Relaxed structures: Si2GeSn

A uniaxial stress strained Si2GeSn along [1-100]. Positive strain is tensile. The atoms and the rest of the lattice relaxed, so that the only stress is the imposed one.

Si2GeSn (P3m1), -0.75% uniaxial strain along [1-100], relaxed in PBEsol:
{"group": "Cm", "cell": {"a": 6.953, "b": 4.058, "c": 6.75, "beta": 90.03}, "sites": [["Ge", "2a", 0.1677, 0.5, 0.9144], ["Si", "2a", 0.1671, 0.5, 0.5588], ["Si", "2a", 0.3326, 0, 0.4558], ["Sn", "2a", 0.3327, 0, 0.071]]}

Si2GeSn (P3m1), -1.5% uniaxial strain along [1-100], relaxed in PBEsol:
{"group": "Cm", "cell": {"a": 6.9, "b": 4.073, "c": 6.753, "beta": 90.06}, "sites": [["Ge", "2a", 0.1687, 0.5, 0.914], ["Si", "2a", 0.1676, 0.5, 0.5587], ["Si", "2a", 0.3317, 0, 0.4559], ["Sn", "2a", 0.332, 0, 0.0714]]}

Si2GeSn (P3m1), -2.25% uniaxial strain along [1-100], relaxed in PBEsol:
{"group": "Cm", "cell": {"a": 6.847, "b": 4.087, "c": 6.757, "beta": 90.07}, "sites": [["Ge", "2a", 0.1699, 0.5, 0.9135], ["Si", "2a", 0.168, 0.5, 0.5586], ["Si", "2a", 0.3308, 0, 0.456], ["Sn", "2a", 0.3312, 0, 0.0719]]}

Si2GeSn (P3m1), -2.25% uniaxial strain along [1-100], other dimensions held, relaxed in PBEsol:
{"group": "Cm", "cell": {"a": 6.847, "b": 4.044, "c": 6.745, "beta": 90.0}, "sites": [["Ge", "2a", 0.169, 0.5, 0.913], ["Si", "2a", 0.1676, 0.5, 0.5587], ["Si", "2a", 0.3316, 0, 0.4559], ["Sn", "2a", 0.3318, 0, 0.0724]]}
